Mo2TiCrN4 (Imma)

Mo2TiCrN4 was derived from Hf2TiCrN4 (Cmmm; itself made from TiN by substitution) by rearranging the Ti and Hf atoms into a pattern of space group Imma, then replacing Hf by Mo.

The geometry is from r2SCAN (VASP, 520 eV cutoff) under symmetry constraints. Values from PBEsol (VASP) and the machine-learned potential SevenNet-l3i5 follow a separate relaxation.

Computing times, on virtual CPUs of a shared Intel Xeon server
Method | k-points | One run
r2SCAN (VASP) | 7×7×7 | not given
PBEsol (VASP) | 7×7×7 | not given
HSE06 (VASP) | 4×4×4 | not given
SevenNet-l3i5 | n/a | 1.1 s on 1 CPU
PBEsol+DMFT (w2dynamics) | 8×8×8 | 22 min on 16 CPUs
One run is the wall time to compute the 16-atom cell from scratch, at fixed geometry with those k-points, plus any analysis of its bands, orbitals and charges, which differs between methods. DMFT's k-points and times are for primitive cells, which can have fewer atoms, and one run covers its bands and all the iterations of its loop.

A machine-learned potential finds that this structure, once disturbed, distorts and gains at least 72 meV per atom. r2SCAN tends to overstate a metal's moments. Bulk Mo2TiCrN4 was computed with parallel spins. At its relaxed geometry under PBEsol, one antiparallel start ends about 40 meV per magnetic atom higher, and no other order was tried.

data_Mo2TiCrN4
_symmetry_space_group_name_H-M 'Imma'
_symmetry_Int_Tables_number 74
_cell_length_a 5.975
_cell_length_b 6.119
_cell_length_c 8.52
_cell_angle_alpha 90
_cell_angle_beta 90
_cell_angle_gamma 90
loop_
_atom_site_label
_atom_site_fract_x
_atom_site_fract_y
_atom_site_fract_z
N1 0 0.0137 0.2547
N2 0.2594 0.25 0.0065
Mo1 0.25 0.25 0.75
Cr1 0.25 0.25 0.25
Ti1 0 0 0.5
Mo2 0 0 0

At 0 K, SevenNet-l3i5 finds it unstable, with imaginary vibration at the zone centre (down to 184i cm⁻¹).

Property | Method and value
Formation energy (eV/atom) | PBEsol gives −0.794, SevenNet-l3i5 gives −0.598
Spin moment per atom (μB) | PBEsol gives 0.35
Volume per atom (Å³) | PBEsol gives 9.41, SevenNet-l3i5 gives 9.69
Bulk modulus (GPa) | SevenNet-l3i5 gives 276

Dynamical mean-field theory (PBEsol+DMFT in w2dynamics; U = 5.7 eV and J = 0.7 eV on Cr d; U = 3.7 eV and J = 0.53 eV on Mo d; U = 4.6 eV and J = 0.57 eV on Ti d; a static U of 6 eV on N p) describes the paramagnet at 600 K. Such results depend on U and J, and some true Mott insulators stay metals. The paramagnet is a bad metal, in which d electrons of Cr scatter too strongly to form quasiparticles, so it has no mass enhancement. It has unscreened d moments of up to 2.7 μB.